Relaxed structures: RuRhAl12

One point defect at a time was put into RuRhAl12: Rh-on-Al antisite (next to 10 Al and 1 Ru); Al vacancy (next to 9 Al and 2 Ru); B interstitial. The perfect cell has 28 atoms. Its lattice was held, and the atoms relaxed.

RuRhAl12 (Amm2), relaxed in r2SCAN:
{"group": "Amm2", "cell": {"a": 8.933, "b": 7.434, "c": 6.535}, "sites": [["Al", "4c", 0.1527, 0, 0.8577], ["Al", "4c", 0.3478, 0, 0.1449], ["Al", "4d", 0, 0.1797, 0.1975], ["Al", "4e", 0.5, 0.1787, 0.8017], ["Al", "8f", 0.2504, 0.1823, 0.4995], ["Rh", "2a", 0, 0, 0.5332], ["Ru", "2b", 0.5, 0, 0.4653]]}

RuRhAl12 (Amm2), relaxed in r2SCAN+SOC:
{"group": "Amm2", "cell": {"a": 8.927, "b": 7.436, "c": 6.538}, "sites": [["Al", "4c", 0.1526, 0, 0.8576], ["Al", "4c", 0.3477, 0, 0.1451], ["Al", "4d", 0, 0.1798, 0.1976], ["Al", "4e", 0.5, 0.1788, 0.8016], ["Al", "8f", 0.2504, 0.1823, 0.4994], ["Rh", "2a", 0, 0, 0.533], ["Ru", "2b", 0.5, 0, 0.4654]]}

A neutral Rh-on-Al antisite (next to 10 Al and 1 Ru) in RuRhAl12 (Amm2), 28-atom cell, relaxed in r2SCAN:
28
Lattice="0 0 6.5349 0 -7.4339 0 8.9329 0 0" pbc="T T T"
Al 2.241 -5.056 0.125
Al 2.241 -2.378 0.125
Ru 4.455 -3.717 0.257
Al 1.243 0 0.829
Al 7.44 0 0.986
Al 4.608 -6.109 1.261
Al 4.608 -1.325 1.261
Al 8.762 -5.079 1.922
Al 8.762 -2.354 1.922
Al 5.996 -3.717 2.218
Al 3.323 -3.717 2.439
Rh 8.901 0 3.003
Al 2.236 -6.092 3.133
Al 2.236 -1.342 3.133
Ru 4.402 0 3.378
Al 6.651 -6.13 3.549
Al 6.651 -1.304 3.549
Al 1.41 -3.717 4.158
Al 7.65 -3.717 4.161
Al 4.398 -5.134 4.668
Al 4.398 -2.3 4.668
Al 0.112 -6.078 5.175
Al 0.112 -1.356 5.175
Al 3.149 0 5.555
Rh 5.703 0 5.877
Al 6.666 -5.091 6.342
Rh 0.04 -3.717 6.284
Al 6.666 -2.343 6.342

A neutral Rh-on-Al antisite (next to 10 Al and 1 Ru) in RuRhAl12 (Amm2), 28-atom cell, relaxed in PBEsol:
28
Lattice="0 0 6.5497 0 -7.4257 0 8.9499 0 0" pbc="T T T"
Al 2.246 -5.049 0.131
Al 2.246 -2.377 0.131
Ru 4.464 -3.713 0.256
Al 1.253 0 0.832
Al 7.457 0 0.983
Al 4.621 -6.103 1.27
Al 4.621 -1.323 1.27
Al 8.781 -5.071 1.921
Al 8.781 -2.355 1.921
Al 6.002 -3.713 2.222
Al 3.32 -3.713 2.439
Rh 8.914 0 3.003
Al 2.238 -6.086 3.137
Al 2.238 -1.339 3.137
Ru 4.412 0 3.395
Al 6.662 -6.126 3.566
Al 6.662 -1.3 3.566
Al 1.414 -3.713 4.173
Al 7.662 -3.713 4.167
Al 4.404 -5.125 4.676
Al 4.404 -2.3 4.676
Al 0.117 -6.074 5.184
Al 0.117 -1.351 5.184
Al 3.159 0 5.569
Rh 5.709 0 5.895
Al 6.678 -5.085 6.348
Rh 0.038 -3.713 6.294
Al 6.678 -2.341 6.348

A neutral Al vacancy (next to 9 Al and 2 Ru) in RuRhAl12 (Amm2), 28-atom cell, relaxed in r2SCAN:
27
Lattice="0 0 6.5349 0 -7.4339 0 8.9329 0 0" pbc="T T T"
Al 2.238 -5.052 0.001
Al 6.695 -5.052 0.001
Al 2.329 -2.346 0.146
Al 6.604 -2.346 0.146
Ru 4.466 -3.824 0.188
Al 1.347 -7.401 0.909
Al 7.586 -7.401 0.909
Al 4.466 -6.309 1.267
Al 0 -5.05 1.944
Al 0 -2.355 1.942
Al 3.166 -3.744 2.316
Al 5.767 -3.744 2.316
Rh 0 -7.421 3.04
Al 2.313 -1.335 3.146
Al 6.62 -1.335 3.146
Al 2.24 -6.095 3.292
Al 6.692 -6.095 3.292
Ru 4.466 -7.395 3.567
Al 1.379 -3.664 4.193
Al 7.554 -3.664 4.193
Al 4.466 -5.065 4.582
Al 4.466 -2.356 4.632
Al 0 -6.062 5.202
Al 0 -1.355 5.212
Al 3.136 -0.012 5.625
Al 5.797 -0.012 5.625
Rh 0 -3.689 6.29

A neutral Al vacancy (next to 9 Al and 2 Ru) in RuRhAl12 (Amm2), 28-atom cell, relaxed in PBEsol:
27
Lattice="0 0 6.5497 0 -7.4257 0 8.9499 0 0" pbc="T T T"
Ru 4.475 -3.827 0.191
Al 2.342 -2.339 0.175
Al 6.607 -2.339 0.175
Al 1.347 -7.377 0.91
Al 7.603 -7.377 0.91
Al 4.475 -6.335 1.269
Al 0 -2.344 1.945
Al 0 -5.031 1.951
Al 3.175 -3.768 2.322
Al 5.775 -3.768 2.322
Rh 0 -7.407 3.043
Al 2.341 -1.335 3.108
Al 6.609 -1.335 3.108
Al 2.237 -6.092 3.325
Al 6.713 -6.092 3.325
Ru 4.475 -7.389 3.581
Al 1.386 -3.64 4.205
Al 7.564 -3.64 4.205
Al 4.475 -5.066 4.6
Al 4.475 -2.359 4.647
Al 0 -6.046 5.207
Al 0 -1.339 5.226
Al 3.138 -0.029 5.636
Al 5.812 -0.029 5.636
Rh 0 -3.674 6.302
Al 2.245 -5.043 6.535
Al 6.705 -5.043 6.535

A neutral B interstitial in RuRhAl12 (Amm2), 28-atom cell, relaxed in r2SCAN:
29
Lattice="0 0 6.5349 0 -7.4339 0 8.9329 0 0" pbc="T T T"
Al 2.263 -5.102 0.265
Ru 4.492 -3.717 0.251
Al 2.263 -2.332 0.265
Al 1.067 0 0.926
Al 7.316 0 1.055
Al 4.776 -6.025 1.324
Al 4.776 -1.409 1.324
B 3.143 0 1.449
Al 8.791 -5.083 1.932
Al 8.791 -2.351 1.932
Al 5.968 -3.717 2.289
Al 3.259 -3.717 2.421
Al 2.166 -6.083 3.083
Al 2.166 -1.35 3.083
Rh 8.829 0 3.126
Al 6.665 -6.063 3.482
Al 6.665 -1.371 3.482
Ru 4.357 0 3.481
Al 7.786 -3.717 4.113
Al 1.552 -3.717 4.354
Al 4.288 -5.074 4.614
Al 4.288 -2.36 4.614
Al 0.206 -6.08 5.266
Al 0.206 -1.354 5.266
Al 2.937 0 5.597
Al 5.719 0 5.59
Al 6.717 -5.069 6.293
Rh 8.912 -3.717 6.322
Al 6.717 -2.364 6.293

A neutral B interstitial in RuRhAl12 (Amm2), 28-atom cell, relaxed in PBEsol:
29
Lattice="0 0 6.5497 0 -7.4257 0 8.9499 0 0" pbc="T T T"
Al 2.269 -5.095 0.266
Ru 4.5 -3.713 0.25
Al 2.269 -2.331 0.266
Al 1.074 0 0.93
Al 7.332 0 1.056
Al 4.787 -6.022 1.322
Al 4.787 -1.404 1.322
B 3.148 0 1.472
Al 8.812 -5.072 1.938
Al 8.812 -2.353 1.938
Al 5.971 -3.713 2.291
Al 3.256 -3.713 2.421
Al 2.166 -6.075 3.098
Al 2.166 -1.35 3.098
Rh 8.843 0 3.13
Al 6.675 -6.058 3.486
Al 6.675 -1.368 3.486
Ru 4.359 0 3.486
Al 7.792 -3.713 4.122
Al 1.551 -3.713 4.368
Al 4.301 -5.065 4.622
Al 4.301 -2.361 4.622
Al 0.206 -6.076 5.277
Al 0.206 -1.35 5.277
Al 2.958 0 5.62
Al 5.737 0 5.598
Al 6.731 -5.063 6.303
Rh 8.927 -3.713 6.334
Al 6.731 -2.363 6.303

A neutral B interstitial in RuRhAl12 (Amm2), 28-atom cell, relaxed in r2SCAN+SOC:
29
Lattice="0 0 6.5382 0 -7.4362 0 8.9267 0 0" pbc="T T T"
Al 2.262 -5.105 0.267
Ru 4.487 -3.718 0.251
Al 2.262 -2.331 0.267
Al 1.064 0 0.927
Al 7.307 0 1.057
Al 4.773 -6.028 1.323
Al 4.773 -1.408 1.323
B 3.138 0 1.45
Al 8.782 -5.085 1.934
Al 8.782 -2.351 1.934
Al 5.967 -3.718 2.286
Al 3.259 -3.718 2.422
Al 2.164 -6.084 3.085
Al 2.164 -1.352 3.085
Rh 8.822 0 3.128
Al 6.66 -6.064 3.485
Al 6.66 -1.372 3.485
Ru 4.354 0 3.48
Al 7.781 -3.718 4.117
Al 1.555 -3.718 4.36
Al 4.285 -5.075 4.616
Al 4.285 -2.361 4.616
Al 0.208 -6.082 5.267
Al 0.208 -1.355 5.267
Al 2.933 0 5.598
Al 5.715 0 5.592
Al 6.713 -5.072 6.295
Rh 8.909 -3.718 6.327
Al 6.713 -2.364 6.295
